Relaxed structures: NaMgF3

Films of NaMgF3 with (001) faces were cut to different thicknesses. Each has the bulk's composition, and bare surfaces. The in-plane lattice was held at the bulk's, and all atoms relaxed.

NaMgF3 (Pnma), relaxed in r2SCAN (VASP):
{"group": "Pnma", "cell": {"a": 5.468, "b": 7.59, "c": 5.294}, "sites": [["F", "4c", 0.0308, 0.75, 0.596], ["F", "8d", 0.204, 0.5503, 0.2009], ["Mg", "4b", 0, 0, 0.5], ["Na", "4c", 0.0545, 0.25, 0.9846]]}

The (001) surface of NaMgF3 (Pnma), 5.3 Å film, relaxed in r2SCAN (VASP):
20
Lattice="5.4674 0 0 0 7.59 0 0 0 17.8423" pbc="T T F"
F 1.713 3.799 6.655
F 1.713 7.586 6.655
Na 2.813 1.898 7.144
Na 2.818 5.693 7.169
F 5.235 1.898 7.325
F 5.233 5.693 7.348
Mg 0.132 0.003 7.693
Mg 0.132 3.792 7.693
F 3.774 0.007 8.45
F 3.774 3.788 8.45
F 1.04 0.007 9.392
F 1.04 3.788 9.392
Mg 2.866 0.003 10.149
Mg 2.866 3.792 10.149
F 2.501 1.898 10.517
F 2.499 5.693 10.494
Na 0.08 1.898 10.698
Na 0.084 5.693 10.674
F 4.447 3.799 11.187
F 4.447 7.586 11.187

The (001) surface of NaMgF3 (Pnma), 5.3 Å film, relaxed in PBEsol (Quantum ESPRESSO):
20
Lattice="5.5086 0 0 0 7.6755 0 0 0 17.8423" pbc="T T F"
F 1.716 0.001 6.642
F 1.716 3.837 6.642
Na 2.83 1.919 7.135
Na 2.831 5.757 7.127
F 5.285 5.757 7.343
F 5.285 1.919 7.353
Mg 0.138 3.839 7.7
Mg 0.138 7.675 7.7
F 3.803 3.84 8.433
F 3.803 7.673 8.433
F 1.048 3.84 9.409
F 1.048 7.673 9.409
Mg 2.892 3.839 10.143
Mg 2.892 7.675 10.143
F 2.531 1.919 10.49
F 2.53 5.757 10.499
Na 0.076 1.919 10.708
Na 0.077 5.757 10.715
F 4.47 0.001 11.201
F 4.47 3.837 11.201

The (001) surface of NaMgF3 (Pnma), 8.0 Å film, relaxed in r2SCAN (VASP):
30
Lattice="5.4674 0 0 0 7.59 0 0 0 20.5164" pbc="T T F"
F 1.706 0.064 6.701
F 1.706 3.731 6.701
F 5.168 5.693 7.055
Na 2.764 5.693 7.22
Na 2.748 1.898 7.492
F 5.255 1.898 7.724
Mg 0.09 3.877 7.659
Mg 0.09 7.508 7.659
F 3.812 4.004 8.581
F 3.812 7.381 8.581
F 1.028 4.144 9.321
F 1.028 7.242 9.321
F 2.468 1.898 9.806
Na 0.197 1.898 10.124
Mg 2.734 0 10.258
Mg 2.734 3.795 10.258
Na 5.27 5.693 10.393
F 2.999 5.693 10.71
F 4.44 0.348 11.195
F 4.44 3.447 11.195
F 1.655 0.209 11.935
F 1.655 3.586 11.935
F 0.212 5.693 12.792
Mg 5.378 0.082 12.857
Mg 5.378 3.713 12.857
Na 2.72 5.693 13.024
Na 2.703 1.898 13.296
F 0.299 1.898 13.462
F 3.762 3.859 13.816
F 3.762 7.526 13.816

The (001) surface of NaMgF3 (Pnma), 10.7 Å film, relaxed in r2SCAN (VASP):
40
Lattice="5.4674 0 0 0 7.59 0 0 0 23.1905" pbc="T T F"
F 1.747 0.068 6.718
F 1.747 3.727 6.718
F 5.214 5.693 7.055
Na 2.804 5.693 7.225
Na 2.803 1.898 7.465
F 5.218 1.898 7.656
Mg 0.116 3.862 7.658
Mg 0.116 7.523 7.658
F 3.855 4.048 8.609
F 3.855 7.337 8.609
F 1.024 4.113 9.332
F 1.024 7.272 9.332
F 2.527 1.898 9.748
Mg 2.743 0.008 10.236
Mg 2.743 3.787 10.236
Na 0.258 1.898 10.308
Na 5.198 5.693 10.302
F 2.93 5.693 10.69
F 4.375 0.36 11.311
F 4.375 3.435 11.311
F 1.642 0.36 11.879
F 1.642 3.435 11.879
F 0.196 5.693 12.501
Na 2.991 1.898 12.883
Na 2.464 5.693 12.888
Mg 0.01 0.008 12.954
Mg 0.01 3.787 12.954
F 5.261 1.898 13.442
F 3.757 4.113 13.859
F 3.757 7.272 13.859
F 1.121 4.048 14.581
F 1.121 7.337 14.581
F 2.484 1.898 15.534
Mg 2.85 3.862 15.533
Mg 2.85 7.523 15.533
Na 0.07 1.898 15.726
Na 0.07 5.693 15.965
F 2.48 5.693 16.135
F 4.481 0.068 16.473
F 4.481 3.727 16.473
